Relaxed structures: Ta5Pd

One point defect at a time was put into Ta5Pd: H interstitial; He interstitial. The perfect cell has 24 atoms. Its lattice was held, and the atoms relaxed.

A neutral H interstitial in Ta5Pd (P4/mmm), 24-atom cell, relaxed in r2SCAN:
{"group": "Imm2", "cell": {"a": 6.595, "b": 19.316, "c": 6.595}, "sites": [["H", "2b", 0, 0.5, 0.1191], ["Pd", "4d", 0, 0.2498, 0.5211], ["Pd", "4d", 0, 0.2499, 0.9775], ["Ta", "4c", 0.2449, 0, 0.7546], ["Ta", "4c", 0.2477, 0, 0.2487], ["Ta", "4d", 0, 0.0855, 0.5026], ["Ta", "4d", 0, 0.0858, 0.9995], ["Ta", "4d", 0, 0.4119, 0.9942], ["Ta", "4d", 0, 0.414, 0.5044], ["Ta", "8e", 0.2421, 0.1685, 0.2498], ["Ta", "8e", 0.2432, 0.3324, 0.2503]]}

A neutral H interstitial in Ta5Pd (P4/mmm), 24-atom cell, relaxed in PBEsol:
{"group": "Imm2", "cell": {"a": 6.563, "b": 19.127, "c": 6.563}, "sites": [["H", "2b", 0, 0.5, 0.1204], ["Pd", "4d", 0, 0.2498, 0.5212], ["Pd", "4d", 0, 0.25, 0.9774], ["Ta", "4c", 0.2446, 0, 0.7549], ["Ta", "4c", 0.2476, 0, 0.2489], ["Ta", "4d", 0, 0.0855, 0.5029], ["Ta", "4d", 0, 0.0858, 0.9995], ["Ta", "4d", 0, 0.4116, 0.9937], ["Ta", "4d", 0, 0.414, 0.5042], ["Ta", "8e", 0.2415, 0.1687, 0.2495], ["Ta", "8e", 0.2427, 0.3322, 0.2503]]}

A neutral He interstitial in Ta5Pd (P4/mmm), 24-atom cell, relaxed in r2SCAN:
{"group": "Imm2", "cell": {"a": 6.595, "b": 19.316, "c": 6.595}, "sites": [["He", "2a", 0, 0, 0.1059], ["Pd", "4c", 0.2143, 0.5, 0.7765], ["Pd", "4c", 0.2322, 0, 0.7362], ["Ta", "4d", 0, 0.0839, 0.4904], ["Ta", "4d", 0, 0.0893, 0.9848], ["Ta", "4d", 0, 0.2502, 0.9952], ["Ta", "4d", 0, 0.2503, 0.4926], ["Ta", "4d", 0, 0.4151, 0.0055], ["Ta", "4d", 0, 0.4193, 0.4921], ["Ta", "8e", 0.2486, 0.3359, 0.7436], ["Ta", "8e", 0.2494, 0.1659, 0.7432]]}

A neutral He interstitial in Ta5Pd (P4/mmm), 24-atom cell, relaxed in PBEsol:
{"group": "Imm2", "cell": {"a": 6.563, "b": 19.127, "c": 6.563}, "sites": [["He", "2a", 0, 0, 0.109], ["Pd", "4c", 0.2135, 0.5, 0.7745], ["Pd", "4c", 0.2314, 0, 0.7369], ["Ta", "4d", 0, 0.0836, 0.4888], ["Ta", "4d", 0, 0.0888, 0.9859], ["Ta", "4d", 0, 0.2501, 0.9953], ["Ta", "4d", 0, 0.2503, 0.4925], ["Ta", "4d", 0, 0.4151, 0.0068], ["Ta", "4d", 0, 0.4195, 0.4911], ["Ta", "8e", 0.2482, 0.336, 0.7437], ["Ta", "8e", 0.249, 0.1658, 0.7432]]}
